Relaxed structures: ScIn3Al4N8

In ScIn3Al4N8, one In atom in 9 (site 3 of 3) was replaced by Ga, Ge or Pb. All runs used one cell of 48 atoms, in which the atoms and the lattice relaxed.

ScIn3Al4N8 (P3m1), relaxed in PBEsol (VASP):
{"group": "P3m1", "cell": {"a": 3.312, "c": 21.498}, "sites": [["Al", "1a", 0, 0, 0.1333], ["Al", "1a", 0, 0, 0.6289], ["Al", "1b", "1/3", "2/3", 0.2453], ["Al", "1b", "1/3", "2/3", 0.7413], ["In", "1a", 0, 0, 0.8678], ["In", "1b", "1/3", "2/3", 0.0072], ["In", "1b", "1/3", "2/3", 0.5027], ["N", "1a", 0, 0, 0.046], ["N", "1a", 0, 0, 0.2707], ["N", "1a", 0, 0, 0.5416], ["N", "1a", 0, 0, 0.7656], ["N", "1b", "1/3", "2/3", 0.1577], ["N", "1b", "1/3", "2/3", 0.4021], ["N", "1b", "1/3", "2/3", 0.6535], ["N", "1b", "1/3", "2/3", 0.9071], ["Sc", "1a", 0, 0, 0.3691]]}

Ga substituting for In (site 3 of 3) in ScIn3Al4N8 (P3m1), 1 in 9, relaxed in r2SCAN (VASP):
{"group": "P31m", "cell": {"a": 5.713, "c": 21.441}, "sites": [["Al", "1a", 0, 0, 0.2575], ["Al", "1a", 0, 0, 0.7567], ["Al", "2b", "1/3", "2/3", 0.2565], ["Al", "2b", "1/3", "2/3", 0.7581], ["Al", "3c", 0, 0.3287, 0.8701], ["Al", "3c", 0, 0.3335, 0.3696], ["Ga", "1a", 0, 0, 0.9907], ["In", "1a", 0, 0, 0.4965], ["In", "2b", "1/3", "2/3", 0.4965], ["In", "2b", "1/3", "2/3", 0.993], ["In", "3c", 0, 0.326, 0.1294], ["N", "1a", 0, 0, 0.0831], ["N", "1a", 0, 0, 0.3451], ["N", "1a", 0, 0, 0.5978], ["N", "1a", 0, 0, 0.8437], ["N", "2b", "1/3", "2/3", 0.0928], ["N", "2b", "1/3", "2/3", 0.3445], ["N", "2b", "1/3", "2/3", 0.5976], ["N", "2b", "1/3", "2/3", 0.8461], ["N", "3c", 0, 0.3115, 0.9576], ["N", "3c", 0, 0.3314, 0.2322], ["N", "3c", 0, 0.3335, 0.4569], ["N", "3c", 0, 0.3343, 0.7318], ["Sc", "3c", 0, 0.3337, 0.6321]]}

Ga substituting for In (site 3 of 3) in ScIn3Al4N8 (P3m1), 1 in 9, relaxed in PBEsol (VASP):
{"group": "P31m", "cell": {"a": 5.711, "c": 21.38}, "sites": [["Al", "1a", 0, 0, 0.2573], ["Al", "1a", 0, 0, 0.7559], ["Al", "2b", "1/3", "2/3", 0.2562], ["Al", "2b", "1/3", "2/3", 0.7572], ["Al", "3c", 0, 0.3289, 0.8696], ["Al", "3c", 0, 0.3335, 0.3698], ["Ga", "1a", 0, 0, 0.9909], ["In", "1a", 0, 0, 0.4972], ["In", "2b", "1/3", "2/3", 0.4972], ["In", "2b", "1/3", "2/3", 0.993], ["In", "3c", 0, 0.326, 0.1293], ["N", "1a", 0, 0, 0.0833], ["N", "1a", 0, 0, 0.3455], ["N", "1a", 0, 0, 0.5985], ["N", "1a", 0, 0, 0.8434], ["N", "2b", "1/3", "2/3", 0.0928], ["N", "2b", "1/3", "2/3", 0.3448], ["N", "2b", "1/3", "2/3", 0.5983], ["N", "2b", "1/3", "2/3", 0.8457], ["N", "3c", 0, 0.3112, 0.9578], ["N", "3c", 0, 0.3314, 0.2321], ["N", "3c", 0, 0.3335, 0.4577], ["N", "3c", 0, 0.3343, 0.7311], ["Sc", "3c", 0, 0.3337, 0.632]]}

Ge substituting for In (site 3 of 3) in ScIn3Al4N8 (P3m1), 1 in 9, relaxed in r2SCAN (VASP):
{"group": "P31m", "cell": {"a": 5.701, "c": 21.531}, "sites": [["Al", "1a", 0, 0, 0.2583], ["Al", "1a", 0, 0, 0.7559], ["Al", "2b", "1/3", "2/3", 0.2575], ["Al", "2b", "1/3", "2/3", 0.7574], ["Al", "3c", 0, 0.3282, 0.8679], ["Al", "3c", 0, 0.3333, 0.3701], ["Ge", "1a", 0, 0, 0.9891], ["In", "1a", 0, 0, 0.4967], ["In", "2b", "1/3", "2/3", 0.4967], ["In", "2b", "1/3", "2/3", 0.9948], ["In", "3c", 0, 0.3219, 0.1303], ["N", "1a", 0, 0, 0.0758], ["N", "1a", 0, 0, 0.3458], ["N", "1a", 0, 0, 0.5987], ["N", "1a", 0, 0, 0.8429], ["N", "2b", "1/3", "2/3", 0.0926], ["N", "2b", "1/3", "2/3", 0.3452], ["N", "2b", "1/3", "2/3", 0.5983], ["N", "2b", "1/3", "2/3", 0.846], ["N", "3c", 0, 0.304, 0.9563], ["N", "3c", 0, 0.3318, 0.2332], ["N", "3c", 0, 0.3334, 0.4573], ["N", "3c", 0, 0.3346, 0.7326], ["Sc", "3c", 0, 0.3339, 0.6323]]}

Ge substituting for In (site 3 of 3) in ScIn3Al4N8 (P3m1), 1 in 9, relaxed in PBEsol (VASP):
{"group": "P31m", "cell": {"a": 5.701, "c": 21.456}, "sites": [["Al", "1a", 0, 0, 0.258], ["Al", "1a", 0, 0, 0.7549], ["Al", "2b", "1/3", "2/3", 0.2572], ["Al", "2b", "1/3", "2/3", 0.7565], ["Al", "3c", 0, 0.3284, 0.8674], ["Al", "3c", 0, 0.3333, 0.3703], ["Ge", "1a", 0, 0, 0.9893], ["In", "1a", 0, 0, 0.4975], ["In", "2b", "1/3", "2/3", 0.4974], ["In", "2b", "1/3", "2/3", 0.9947], ["In", "3c", 0, 0.3224, 0.1302], ["N", "1a", 0, 0, 0.0765], ["N", "1a", 0, 0, 0.3461], ["N", "1a", 0, 0, 0.5994], ["N", "1a", 0, 0, 0.8426], ["N", "2b", "1/3", "2/3", 0.0927], ["N", "2b", "1/3", "2/3", 0.3455], ["N", "2b", "1/3", "2/3", 0.599], ["N", "2b", "1/3", "2/3", 0.8456], ["N", "3c", 0, 0.3042, 0.9564], ["N", "3c", 0, 0.3317, 0.2329], ["N", "3c", 0, 0.3333, 0.4581], ["N", "3c", 0, 0.3347, 0.7319], ["Sc", "3c", 0, 0.3339, 0.6322]]}

Pb substituting for In (site 3 of 3) in ScIn3Al4N8 (P3m1), 1 in 9, relaxed in r2SCAN (VASP):
{"group": "P31m", "cell": {"a": 5.743, "c": 21.704}, "sites": [["Al", "1a", 0, 0, 0.2602], ["Al", "1a", 0, 0, 0.7538], ["Al", "2b", "1/3", "2/3", 0.2614], ["Al", "2b", "1/3", "2/3", 0.7534], ["Al", "3c", 0, 0.3331, 0.3719], ["Al", "3c", 0, 0.3347, 0.8638], ["In", "1a", 0, 0, 0.4968], ["In", "2b", "1/3", "2/3", 0.4966], ["In", "2b", "1/3", "2/3", 0.9935], ["In", "3c", 0, 0.3389, 0.1349], ["N", "1a", 0, 0, 0.0994], ["N", "1a", 0, 0, 0.3473], ["N", "1a", 0, 0, 0.5969], ["N", "1a", 0, 0, 0.8407], ["N", "2b", "1/3", "2/3", 0.0926], ["N", "2b", "1/3", "2/3", 0.3481], ["N", "2b", "1/3", "2/3", 0.5969], ["N", "2b", "1/3", "2/3", 0.8399], ["N", "3c", 0, 0.333, 0.7287], ["N", "3c", 0, 0.333, 0.4583], ["N", "3c", 0, 0.3355, 0.2369], ["N", "3c", 0, 0.3407, 0.9506], ["Pb", "1a", 0, 0, 0.9943], ["Sc", "3c", 0, 0.3333, 0.6301]]}

Pb substituting for In (site 3 of 3) in ScIn3Al4N8 (P3m1), 1 in 9, relaxed in PBEsol (VASP):
{"group": "P31m", "cell": {"a": 5.741, "c": 21.623}, "sites": [["Al", "1a", 0, 0, 0.2599], ["Al", "1a", 0, 0, 0.7531], ["Al", "2b", "1/3", "2/3", 0.2609], ["Al", "2b", "1/3", "2/3", 0.7526], ["Al", "3c", 0, 0.3331, 0.372], ["Al", "3c", 0, 0.3347, 0.8635], ["In", "1a", 0, 0, 0.4974], ["In", "2b", "1/3", "2/3", 0.4972], ["In", "2b", "1/3", "2/3", 0.9938], ["In", "3c", 0, 0.3382, 0.1347], ["N", "1a", 0, 0, 0.0983], ["N", "1a", 0, 0, 0.3476], ["N", "1a", 0, 0, 0.5977], ["N", "1a", 0, 0, 0.8407], ["N", "2b", "1/3", "2/3", 0.0928], ["N", "2b", "1/3", "2/3", 0.3482], ["N", "2b", "1/3", "2/3", 0.5976], ["N", "2b", "1/3", "2/3", 0.8398], ["N", "3c", 0, 0.3329, 0.7282], ["N", "3c", 0, 0.3331, 0.459], ["N", "3c", 0, 0.3351, 0.2366], ["N", "3c", 0, 0.3406, 0.951], ["Pb", "1a", 0, 0, 0.9941], ["Sc", "3c", 0, 0.3332, 0.6299]]}
